V8Mo3WNi4 (I4/mmm)

This crystal was built from V2MoNi (P4/mmm) by replacing 25% of the Mo by W in an ordered pattern.

How was it computed?
r2SCAN: meta-GGA DFT, gave the structure
HSE06: hybrid DFT, relaxed for itself
PET-OMat-S: machine-learned potential, relaxed for itself

Computing times, on virtual CPUs of a shared AMD EPYC server
Method | k-points | One run
r2SCAN | 6×6×6 | 85 s on 1 CPU
r2SCAN+rVV10 | 6×6×6 | 59 s on 1 CPU
HSE06 | 6×6×6 | 82 s on 12 CPUs
HSE12 | 6×6×6 | 2.5 min on 12 CPUs
PET-OMat-S | n/a | under 1 s on 1 CPU
One run is the wall time to compute the 16-atom cell from scratch, at fixed geometry with those k-points, plus any analysis of its bands, orbitals and charges, which differs between methods.

A machine-learned potential finds that this structure, once disturbed, distorts and gains at least 15 meV per atom. The properties listed below are for a state with no moment on Ni. HSE06 tends to make a metal's bands too wide and its moments too large, so a GGA is often nearer to measurement. The density of states is a broadened average over interpolated bands, and can be 20% or more from the value at the Fermi level itself. A review of the runs doubts the volume per atom from HSE12, as the cell may not be fully relaxed.

Where are the atoms?
The crystal is tetragonal (I4/mmm). Its primitive cell in fractional coordinates:
a, b, c = 6.202, 6.596, 6.596 Å; α, β, γ = 102.77°, 118.04°, 61.96°
V 0.2507 0.2505 0.2505
V 0.2507 0.7495 0.7495
V 0.7493 0.2505 0.2505
V 0.7493 0.7495 0.7495
V 0.0001 0.2505 0.7495
V 0.9999 0.7495 0.2505
V 0.4988 0.2505 0.7495
V 0.5012 0.7495 0.2505
Ni 0.7507 0.4986 0
Ni 0.7507 0 0.5014
Ni 0.2493 0.5014 0
Ni 0.2493 0 0.4986
W 0 0 0
Mo 0 0.5 0.5
Mo 0.5 0 0
Mo 0.5 0.5 0.5

What is known of its stability?
At 0 K, PBEsol in a DFT program finds it unstable, with imaginary vibration at the zone centre (down to 165i cm⁻¹).

What does the calculation predict?
Property | r2SCAN | HSE06 | PET-OMat-S
Formation energy (eV/atom) | −0.059 | −0.002 | −0.061
Volume per atom (Å³) | 13.14 | 12.99 | 13.39
Density of states within 0.4 eV of E_F (states/eV per atom) | 1.16 | 0.84 | n/a

It has no band gap in r2SCAN, and the states at the Fermi level are mainly V d and Ni d. It has none in HSE06 either.